Relaxed structures: SiSn

In SiSn, one Sn atom in 15 (site 5 of 5) was replaced by Al, Sb or Bi. All runs used one cell of 30 atoms, in which the atoms and the lattice relaxed.

SiSn (Cm), relaxed in PBEsol (VASP):
{"group": "Cm", "cell": {"a": 7.343, "b": 4.243, "c": 17.435, "beta": 98.04}, "sites": [["Si", "2a", 0.099, 0, 0.297], ["Si", "2a", 0.154, 0.5, 0.9614], ["Si", "2a", 0.1988, 0.5, 0.0968], ["Si", "2a", 0.3989, 0.5, 0.6976], ["Si", "2a", 0.4992, 0, 0.4972], ["Sn", "2a", 0.0487, 0, 0.1468], ["Sn", "2a", 0.249, 0, 0.7477], ["Sn", "2a", 0.3041, 0, 0.9114], ["Sn", "2a", 0.3492, 0.5, 0.5473], ["Sn", "2a", 0.4492, 0, 0.347]]}

Al substituting for Sn (site 5 of 5) in SiSn (Cm), 1 in 15, relaxed in r2SCAN (VASP):
30
Lattice="-6.3581 -3.6728 0.0121 -6.3565 3.6699 0.0242 2.1682 -1.2518 -17.257" pbc="T T T"
Si -4.205 -2.375 -16.516
Si -6.246 1.158 -16.5
Si -2.166 1.157 -16.516
Sn -6.318 -3.695 -15.731
Sn -8.437 -0.026 -15.719
Al -4.197 -0.025 -15.736
Sn -4.207 -0.019 -13.024
Sn -6.325 -3.69 -12.89
Sn -8.445 -0.021 -12.877
Si -2.107 -1.232 -12.062
Si -6.294 -1.231 -12.048
Si -4.201 2.395 -12.048
Sn -2.1 -1.236 -9.46
Sn -6.33 -1.236 -9.447
Sn -4.215 2.428 -9.447
Si -8.447 -2.464 -8.57
Si -4.211 -2.467 -8.582
Si -6.332 1.208 -8.567
Sn -4.222 -2.459 -5.98
Sn -6.342 1.214 -5.965
Sn -2.102 1.214 -5.98
Si -6.336 -3.684 -5.098
Si -8.455 -0.015 -5.086
Si -4.215 -0.014 -5.1
Sn -8.464 -0.007 -2.487
Sn -4.229 -0.006 -2.5
Sn 0.011 -0.008 -2.511
Si -10.577 -1.235 -1.587
Si -6.341 -1.237 -1.599
Si -2.104 -1.233 -1.611

Al substituting for Sn (site 5 of 5) in SiSn (Cm), 1 in 15, relaxed in PBEsol (VASP):
30
Lattice="-6.3398 -3.6631 0.013 -6.3374 3.6589 0.026 2.1656 -1.2503 -17.1948" pbc="T T T"
Si -4.192 -2.37 -16.448
Si -6.227 1.154 -16.43
Si -2.157 1.154 -16.448
Sn -6.298 -3.685 -15.675
Sn -8.411 -0.028 -15.662
Al -4.184 -0.026 -15.676
Sn -4.191 -0.021 -12.979
Sn -6.303 -3.683 -12.846
Sn -8.416 -0.025 -12.833
Si -6.271 -1.231 -12.006
Si -2.097 -1.23 -12.022
Si -4.184 2.385 -12.006
Sn -6.31 -1.235 -9.414
Sn -2.091 -1.234 -9.428
Sn -4.2 2.42 -9.414
Si -4.196 -2.462 -8.551
Si -8.42 -2.46 -8.538
Si -6.311 1.202 -8.536
Sn -4.209 -2.453 -5.958
Sn -2.094 1.21 -5.958
Sn -6.322 1.209 -5.942
Si -6.316 -3.676 -5.078
Si -8.429 -0.017 -5.065
Si -4.201 -0.016 -5.079
Sn -8.437 -0.008 -2.474
Sn -4.218 -0.006 -2.487
Sn 0.012 -0.01 -2.5
Si -10.543 -1.232 -1.579
Si -6.321 -1.237 -1.592
Si -2.099 -1.23 -1.604

Sb substituting for Sn (site 5 of 5) in SiSn (Cm), 1 in 15, relaxed in r2SCAN (VASP):
30
Lattice="-6.4165 -3.6877 0.0079 -6.4311 3.713 0.0158 2.1756 -1.2561 -17.2309" pbc="T T T"
Si -8.493 -2.459 -16.562
Si -4.236 -2.512 -16.57
Si -6.427 1.247 -16.554
Sn -6.383 -3.699 -15.675
Sn -8.539 -0.007 -15.667
Sb -4.251 -0.01 -15.717
Sn -6.397 -3.698 -12.849
Sn -8.546 0.005 -12.841
Sn -4.264 -0.002 -12.798
Si -10.687 -1.21 -12.002
Si -6.415 -1.237 -12.01
Si -2.111 -1.245 -12.019
Sn -6.4 -1.227 -9.402
Sn -2.13 -1.234 -9.41
Sn -4.272 2.46 -9.402
Si -8.547 -2.456 -8.565
Si -4.266 -2.467 -8.573
Si -6.414 1.239 -8.566
Sn -4.263 -2.466 -5.973
Sn -6.415 1.24 -5.96
Sn -2.13 1.229 -5.973
Si -6.404 -3.693 -5.121
Si -8.555 0.009 -5.113
Si -4.27 0.001 -5.126
Sn -6.408 -3.691 -2.518
Sn -8.558 0.011 -2.51
Sn -4.272 0.002 -2.519
Si -6.416 -1.215 -1.672
Si -2.13 -1.235 -1.674
Si -4.289 2.468 -1.672

Sb substituting for Sn (site 5 of 5) in SiSn (Cm), 1 in 15, relaxed in PBEsol (VASP):
30
Lattice="-6.4048 -3.6844 0.0057 -6.4164 3.7045 0.0114 2.162 -1.2483 -17.1665" pbc="T T T"
Si -8.486 -2.452 -16.505
Si -4.239 -2.504 -16.51
Si -6.426 1.249 -16.495
Sb -4.248 -0.008 -15.666
Sn -6.383 -3.689 -15.612
Sn -8.533 -0.003 -15.607
Sn -8.533 0.005 -12.792
Sn -4.259 -0.002 -12.76
Sn 0.014 -0.008 -12.803
Si -10.671 -1.211 -11.965
Si -6.406 -1.234 -11.97
Si -2.112 -1.241 -11.976
Sn -6.39 -1.224 -9.37
Sn -2.132 -1.23 -9.372
Sn -4.266 2.455 -9.37
Si -8.533 -2.452 -8.539
Si -4.262 -2.464 -8.545
Si -6.404 1.237 -8.538
Sn -4.258 -2.462 -5.951
Sn -2.129 1.228 -5.951
Sn -6.406 1.238 -5.938
Si -6.396 -3.687 -5.107
Si -8.541 0.007 -5.101
Si -4.264 0.001 -5.111
Sn -6.397 -3.687 -2.51
Sn -8.541 0.008 -2.504
Sn -4.264 0.001 -2.51
Si -6.403 -1.215 -1.676
Si -2.125 -1.234 -1.676
Si -4.281 2.462 -1.676

Bi substituting for Sn (site 5 of 5) in SiSn (Cm), 1 in 15, relaxed in r2SCAN (VASP):
30
Lattice="-6.4369 -3.7127 0.001 -6.44 3.7181 0.0021 2.1509 -1.2418 -17.296" pbc="T T T"
Si -4.285 -2.575 -16.669
Si -8.494 -2.428 -16.668
Si -0.082 -2.429 -16.666
Bi -4.289 0 -15.761
Sn -6.432 -3.711 -15.748
Sn -8.584 -0.002 -15.747
Sn -8.582 0.003 -12.903
Sn 0.002 -0.002 -12.905
Sn -4.292 0.001 -12.781
Si -10.728 -1.214 -12.046
Si -6.454 -1.248 -12.047
Si -2.128 -1.248 -12.049
Sn -10.727 -1.231 -9.436
Sn -6.439 -1.24 -9.437
Sn -2.143 -1.239 -9.437
Si -4.292 -2.47 -8.603
Si -6.432 1.237 -8.613
Si -2.151 1.237 -8.603
Sn -4.288 -2.474 -5.997
Sn -6.437 1.24 -6.008
Sn -2.146 1.236 -5.997
Si -8.579 0.004 -5.158
Si -4.295 0.003 -5.156
Si 0.002 -0.005 -5.161
Sn -8.577 0.004 -2.552
Sn -4.294 0.003 -2.551
Sn 0.004 -0.007 -2.554
Si -10.721 -1.231 -1.705
Si -6.436 -1.245 -1.706
Si -2.151 -1.235 -1.704

Bi substituting for Sn (site 5 of 5) in SiSn (Cm), 1 in 15, relaxed in PBEsol (VASP):
30
Lattice="-6.4172 -3.7004 0.0016 -6.4211 3.7072 0.0033 2.1469 -1.2395 -17.2279" pbc="T T T"
Si -4.269 -2.565 -16.599
Si -8.468 -2.423 -16.597
Si -0.076 -2.424 -16.595
Sn -6.41 -3.699 -15.682
Sn -8.556 -0.003 -15.68
Bi -4.273 -0.001 -15.696
Sn -8.555 0.004 -12.851
Sn 0.003 -0.003 -12.854
Sn -4.279 0.002 -12.729
Si -10.695 -1.208 -11.998
Si -6.435 -1.245 -12
Si -2.12 -1.244 -12.002
Sn -10.693 -1.227 -9.397
Sn -6.417 -1.236 -9.399
Sn -2.137 -1.235 -9.398
Si -4.278 -2.463 -8.569
Si -6.412 1.233 -8.581
Si -2.144 1.233 -8.569
Sn -4.274 -2.466 -5.972
Sn -6.417 1.236 -5.984
Sn -2.139 1.231 -5.972
Si -8.552 0.004 -5.139
Si -4.281 0.003 -5.137
Si 0.004 -0.006 -5.142
Sn -8.55 0.004 -2.54
Sn -4.28 0.002 -2.539
Sn 0.005 -0.008 -2.543
Si -10.689 -1.227 -1.701
Si -6.415 -1.24 -1.703
Si -2.142 -1.232 -1.701
